Relaxed structures: WGe2

Films of WGe2 with (100) faces were cut to different thicknesses. Each has the bulk's composition, and bare surfaces. The in-plane lattice was held at the bulk's, and all atoms relaxed.

The (100) surface of WGe2 (I4/mmm), 5.0 Å film, relaxed in PBEsol:
9
Lattice="8.1911 0 0 0 3.305 0 0 0 16.3047" pbc="T T F"
Ge 1.342 1.653 6.389
Ge 6.849 1.653 6.389
W 4.096 1.653 6.966
W 0 0 8.152
Ge 2.493 0 8.152
Ge 5.698 0 8.152
W 4.096 1.653 9.338
Ge 1.342 1.653 9.915
Ge 6.849 1.653 9.915

The (100) surface of WGe2 (I4/mmm), 8.3 Å film, relaxed in PBEsol:
15
Lattice="8.1911 0 0 0 3.305 0 0 0 19.6095" pbc="T T F"
Ge 1.44 1.653 6.445
Ge 6.751 1.653 6.445
W 4.096 1.653 6.803
Ge 2.692 0 8.139
Ge 5.499 0 8.139
W 0 0 8.163
Ge 1.33 1.653 9.805
W 4.096 1.653 9.805
Ge 6.861 1.653 9.805
W 0 0 11.446
Ge 2.692 0 11.471
Ge 5.499 0 11.471
W 4.096 1.653 12.807
Ge 1.44 1.653 13.164
Ge 6.751 1.653 13.164

The (100) surface of WGe2 (I4/mmm), 11.6 Å film, relaxed in PBEsol:
21
Lattice="8.1911 0 0 0 3.305 0 0 0 22.9142" pbc="T T F"
Ge 1.431 1.653 6.436
Ge 6.761 1.653 6.436
W 4.096 1.653 6.779
Ge 2.696 0 8.13
Ge 5.495 0 8.13
W 0 0 8.187
Ge 1.34 1.653 9.798
W 4.096 1.653 9.844
Ge 6.851 1.653 9.798
W 0 0 11.457
Ge 2.752 0 11.457
Ge 5.439 0 11.457
Ge 1.34 1.653 13.116
W 4.096 1.653 13.071
Ge 6.851 1.653 13.116
W 0 0 14.727
Ge 2.696 0 14.785
Ge 5.495 0 14.785
W 4.096 1.653 16.136
Ge 1.431 1.653 16.479
Ge 6.761 1.653 16.479

The (100) surface of WGe2 (I4/mmm), 14.9 Å film, relaxed in PBEsol:
27
Lattice="8.1911 0 0 0 3.305 0 0 0 26.219" pbc="T T F"
Ge 1.431 1.653 6.436
Ge 6.76 1.653 6.436
W 4.096 1.653 6.777
Ge 2.698 0 8.131
Ge 5.493 0 8.131
W 0 0 8.186
Ge 1.337 1.653 9.792
W 4.096 1.653 9.847
Ge 6.854 1.653 9.792
W 0 0 11.473
Ge 2.752 0 11.457
Ge 5.439 0 11.457
Ge 1.338 1.653 13.109
W 4.096 1.653 13.109
Ge 6.853 1.653 13.109
W 0 0 14.746
Ge 2.752 0 14.762
Ge 5.439 0 14.762
Ge 1.337 1.653 16.427
W 4.096 1.653 16.372
Ge 6.854 1.653 16.427
W 0 0 18.033
Ge 2.698 0 18.088
Ge 5.493 0 18.088
W 4.096 1.653 19.442
Ge 1.431 1.653 19.783
Ge 6.76 1.653 19.783
